Relaxed structures: PbMn2Cl6

Films of PbMn2Cl6 with (11-20) faces were cut to different thicknesses. Each has the bulk's composition, and bare surfaces. Indices refer to the conventional cell of the ordered crystal (P-31m). The in-plane lattice was held at the bulk's, and all atoms relaxed.

The (11-20) surface of PbMn2Cl6 (P-31m), 6.4 Å film, spin-polarized, relaxed in r2SCAN:
18
Lattice="6.2432 0 0 0 11.3225 0 0 0 18.5723" pbc="T T F"
Cl 1.585 3.697 6.599
Cl 1.585 7.626 6.599
Cl 1.039 0 7.257
Mn 2.446 1.909 7.923
Mn 2.446 9.413 7.923
Pb 0.364 5.661 8.11
Cl 4.032 0 8.372
Cl 4.579 3.324 8.413
Cl 4.579 7.998 8.413
Cl 1.664 2.337 10.16
Cl 2.211 5.661 10.2
Cl 1.664 8.986 10.16
Pb 5.879 0 10.462
Mn 3.797 3.752 10.649
Mn 3.797 7.57 10.649
Cl 5.204 5.661 11.315
Cl 4.658 1.965 11.973
Cl 4.658 9.358 11.973

The (11-20) surface of PbMn2Cl6 (P-31m), 6.4 Å film, spin-polarized, relaxed in PBEsol:
18
Lattice="6.1856 0 0 0 11.1669 0 0 0 18.5723" pbc="T T F"
Cl 1.539 3.636 6.668
Cl 1.539 7.531 6.668
Cl 0.942 0 7.362
Mn 2.382 1.884 7.955
Mn 2.382 9.282 7.955
Cl 3.953 0 8.243
Pb 0.352 5.583 8.251
Cl 4.527 3.295 8.401
Cl 4.527 7.872 8.401
Cl 1.659 2.288 10.172
Cl 1.659 8.879 10.172
Pb 5.833 0 10.322
Cl 2.232 5.583 10.329
Mn 3.803 3.699 10.617
Mn 3.803 7.468 10.617
Cl 5.243 5.583 11.21
Cl 4.646 1.947 11.904
Cl 4.646 9.22 11.904

The (11-20) surface of PbMn2Cl6 (P-31m), 9.7 Å film, spin-polarized, relaxed in r2SCAN:
27
Lattice="6.2432 0 0 0 11.3225 0 0 0 21.7959" pbc="T T F"
Cl 2.009 0 6.542
Cl 1.896 3.653 6.465
Cl 1.896 7.67 6.465
Pb 0.408 5.661 7.564
Mn 2.997 1.862 7.744
Mn 2.997 9.46 7.744
Cl 4.613 0 8.479
Cl 4.517 3.56 8.805
Cl 4.517 7.763 8.805
Cl 1.62 2.069 9.758
Cl 1.62 9.254 9.758
Cl 1.682 5.661 9.999
Pb 0 0 10.898
Mn 3.122 3.737 10.898
Mn 3.122 7.586 10.898
Cl 4.561 5.661 11.797
Cl 4.623 2.069 12.038
Cl 4.623 9.254 12.038
Cl 1.726 3.56 12.991
Cl 1.726 7.763 12.991
Cl 1.63 0 13.317
Mn 3.246 1.862 14.052
Mn 3.246 9.46 14.052
Pb 5.835 5.661 14.232
Cl 4.234 0 15.254
Cl 4.347 3.653 15.331
Cl 4.347 7.67 15.331

The (11-20) surface of PbMn2Cl6 (P-31m), 12.9 Å film, spin-polarized, relaxed in r2SCAN:
36
Lattice="6.2432 0 0 0 11.3225 0 0 0 25.0196" pbc="T T F"
Cl 1.927 3.655 6.447
Cl 1.927 7.667 6.447
Cl 1.964 0 6.549
Pb 0.43 5.661 7.54
Mn 2.969 1.856 7.738
Mn 2.969 9.466 7.738
Cl 4.627 0 8.415
Cl 4.598 3.492 8.752
Cl 4.598 7.83 8.752
Cl 1.673 2.046 9.793
Cl 1.673 9.276 9.793
Cl 1.786 5.661 9.902
Mn 3.269 3.75 10.833
Mn 3.269 7.572 10.833
Pb 6.131 0 10.851
Cl 4.629 5.661 11.718
Cl 4.521 2.008 12.128
Cl 4.521 9.314 12.128
Cl 1.722 3.653 12.892
Cl 1.722 7.669 12.892
Cl 1.614 0 13.301
Mn 2.975 1.911 14.187
Pb 0.112 5.661 14.169
Mn 2.975 9.411 14.187
Cl 4.457 0 15.117
Cl 4.57 3.615 15.226
Cl 4.57 7.708 15.226
Cl 1.645 2.169 16.268
Cl 1.645 9.153 16.268
Cl 1.616 5.661 16.605
Mn 3.274 3.805 17.282
Mn 3.274 7.518 17.282
Pb 5.813 0 17.48
Cl 4.279 5.661 18.471
Cl 4.316 2.006 18.573
Cl 4.316 9.317 18.573

The (11-20) surface of PbMn2Cl6 (P-31m), 12.9 Å film, spin-polarized, relaxed in PBEsol:
36
Lattice="6.1856 0 0 0 11.1669 0 0 0 25.0196" pbc="T T F"
Cl 1.906 3.59 6.532
Cl 1.906 7.577 6.532
Cl 1.953 0 6.623
Pb 0.423 5.583 7.638
Mn 2.929 1.83 7.809
Mn 2.929 9.337 7.809
Cl 4.57 0 8.458
Cl 4.55 3.442 8.797
Cl 4.55 7.725 8.797
Cl 1.661 2.029 9.835
Cl 1.661 9.138 9.835
Cl 1.79 5.583 9.974
Pb 6.07 0 10.864
Mn 3.255 3.699 10.857
Mn 3.255 7.467 10.857
Cl 4.598 5.583 11.723
Cl 4.472 1.987 12.137
Cl 4.472 9.18 12.137
Cl 1.713 3.597 12.882
Cl 1.713 7.57 12.882
Cl 1.588 0 13.296
Mn 2.931 1.884 14.163
Pb 0.116 5.583 14.156
Mn 2.931 9.283 14.163
Cl 4.396 0 15.045
Cl 4.524 3.555 15.185
Cl 4.524 7.612 15.185
Cl 1.635 2.141 16.222
Cl 1.635 9.026 16.222
Cl 1.616 5.583 16.561
Mn 3.256 3.754 17.21
Mn 3.256 7.413 17.21
Pb 5.762 0 17.382
Cl 4.233 5.583 18.397
Cl 4.28 1.994 18.487
Cl 4.28 9.173 18.487

The (11-20) surface of PbMn2Cl6 (P-31m), 12.9 Å film, spin-polarized, relaxed in HSE06:
36
Lattice="6.2743 0 0 0 11.3949 0 0 0 25.0196" pbc="T T F"
Cl 2.069 0 6.449
Cl 1.908 3.678 6.382
Cl 1.908 7.717 6.382
Pb 0.468 5.697 7.487
Mn 2.976 1.873 7.702
Mn 2.976 9.522 7.702
Cl 4.628 0 8.466
Cl 4.579 3.519 8.7
Cl 4.579 7.876 8.7
Cl 1.659 2.06 9.763
Cl 1.659 9.335 9.763
Cl 1.789 5.697 9.874
Mn 3.271 3.77 10.811
Mn 3.271 7.625 10.811
Pb 6.16 0 10.865
Cl 4.63 5.697 11.692
Cl 4.53 2.018 12.114
Cl 4.53 9.376 12.114
Cl 1.744 3.679 12.906
Cl 1.744 7.716 12.906
Cl 1.645 0 13.327
Mn 3.004 1.928 14.208
Pb 0.115 5.697 14.154
Mn 3.004 9.467 14.208
Cl 4.485 0 15.146
Cl 4.615 3.637 15.257
Cl 4.615 7.758 15.257
Cl 1.696 2.178 16.319
Cl 1.696 9.216 16.319
Cl 1.646 5.697 16.554
Mn 3.299 3.824 17.317
Mn 3.299 7.571 17.317
Pb 5.806 0 17.532
Cl 4.366 2.019 18.637
Cl 4.205 5.697 18.571
Cl 4.366 9.376 18.637
